Pd2Ag7Sn3 (Cm)

Pd2Ag7Sn3 was modelled from Pd2Ag7In3 (Cm; itself made from Ag3In by substitution) by replacing In by Sn.

Method
We optimised the atoms and lattice with plane-wave PBE in VASP, keeping the symmetry. For comparison we relaxed it with the machine-learned potential PET-MAD-S 1.6.

Computing times, on virtual CPUs of a shared server
Method | k-points | One run
PBE (VASP) | 10×10×3 | 2.6 min on 6 CPUs
r2SCAN (VASP) | 10×10×3 | 3.8 min on 12 CPUs
PET-MAD-S 1.6 | n/a | under 1 s on 1 CPU
One run is the wall time to compute the 12-atom cell from scratch, at fixed geometry with those k-points, plus any analysis of its bands, orbitals and charges, which differs between methods.

The density of states is a broadened average over interpolated bands, and can be 20% or more from the value at the Fermi level itself.

Structure
The crystal is monoclinic (Cm). Its primitive cell in extended XYZ format, in Å:
12
Lattice="0 3.103 0 0.0038 -1.5515 -8.0598 -9.3584 0 0.0315" pbc="T T T"
Pd -2.281 1.552 -6.264
Pd -4.62 0 -5.416
Ag -4.648 1.552 -7.904
Ag -6.92 1.552 -6.189
Ag -6.914 0 -3.632
Ag -2.472 0 -3.595
Ag -4.701 1.552 -2.754
Ag -6.872 1.552 -0.855
Ag -2.491 1.552 -0.88
Sn -0.042 1.552 -8.043
Sn -0.144 0 -5.381
Sn -9.34 1.552 -2.644

Stability
At 0 K, PET-MAD-S 1.6 finds no imaginary vibration in a supercell of 48 atoms. In PBE it is unstable against its elements.

Properties
Formation energy (eV/atom): PBE gives 0.038, PET-MAD-S 1.6 gives 0.081
Volume per atom (Å³): PBE gives 19.50, PET-MAD-S 1.6 gives 18.92
Bulk modulus (GPa): PET-MAD-S 1.6 gives 81
Density of states within 0.4 eV of E_F (states/eV per atom): PBE gives 0.37

It has no band gap in PBE.